Relaxed structures: In2GaAlP4

The Ga and In atoms of In2GaAlP4 were arranged in different patterns on the sites that they share. All patterns used one cell of 16 atoms with 6 of these sites, and the atoms and the lattice relaxed.

In2GaAlP4 (P1), Cm order with 46% unlike pairs, relaxed in PBEsol (VASP):
16
Lattice="-4.2259 1.9963 -6.1246 -7.4429 -1.9964 -0.0034 -3.2171 3.9931 6.1214" pbc="T T T"
P -6.128 1.996 -4.516
P -9.937 1.997 -3.921
Al -9.832 0 -2.564
In -6.354 1.996 -2.029
P -7.741 -0.001 -1.465
P -7.741 3.992 -1.465
P -11.544 3.994 -0.852
P -4.101 1.997 -0.849
Ga -3.99 0.001 0.51
Ga -11.433 1.997 0.507
In -7.967 -0.001 1.02
In -7.967 3.992 1.02
P -9.345 1.996 1.605
P -5.712 3.993 2.204
Al -5.606 1.997 3.561
In -9.571 1.996 4.092

In2GaAlP4 (P1), P1 order with 58% unlike pairs, relaxed in PBEsol (VASP):
16
Lattice="-4.2107 1.9926 -6.1117 -7.4326 -2.0017 0.005 -3.2178 3.9973 6.1208" pbc="T T T"
P -6.025 1.916 -4.526
P -9.86 1.999 -3.892
Al -9.86 -0.024 -2.572
In -6.391 1.976 -2.036
P -7.778 -0.018 -1.464
P -7.734 4 -1.337
P -4.121 1.903 -0.897
P -11.528 4.083 -0.886
Ga -3.931 -0.009 0.516
In -11.42 1.996 0.529
In -7.904 -0.015 1.033
Ga -7.977 4 1.026
P -9.16 2.07 1.642
P -5.89 3.994 2.217
Al -5.602 2.022 3.575
In -9.575 2.008 4.107

In2GaAlP4 (P1), Cm order with 54% unlike pairs, relaxed in PBEsol (VASP):
16
Lattice="-4.2061 1.996 -6.13 -7.418 -1.9963 0.0034 -3.2118 3.9924 6.1336" pbc="T T T"
P -6.041 1.996 -4.394
P -9.931 1.996 -3.802
Al -9.763 0 -2.519
Ga -6.382 1.996 -2.072
P -7.589 0 -1.476
P -7.589 3.992 -1.476
P -4.222 1.996 -1.05
P -11.64 3.992 -1.046
In -4.012 0 0.475
In -11.43 1.996 0.478
In -7.908 0 1.055
In -7.908 3.992 1.055
P -9.253 1.996 1.74
P -5.725 3.993 2.328
Al -5.557 1.996 3.611
Ga -9.594 1.996 4.061

In2GaAlP4 (P1), P1 order with 50% unlike pairs, relaxed in PBEsol (VASP):
16
Lattice="-4.2041 1.9947 -6.1087 -7.425 -2.0029 0.0081 -3.218 4.003 6.1219" pbc="T T T"
P -6.124 2.015 -4.412
P -9.872 1.994 -3.88
Al -9.813 0.003 -2.526
Ga -6.387 1.974 -2.059
P -7.683 0.087 -1.463
P -7.617 3.909 -1.452
P -4.233 1.896 -0.982
P -11.496 4.1 -0.879
Ga -3.981 0.022 0.512
In -11.451 1.969 0.483
In -7.902 -0.024 1.044
In -7.963 4.013 1.048
P -9.236 1.974 1.651
P -5.761 4.004 2.314
Al -5.552 1.996 3.59
In -9.566 2.024 4.107
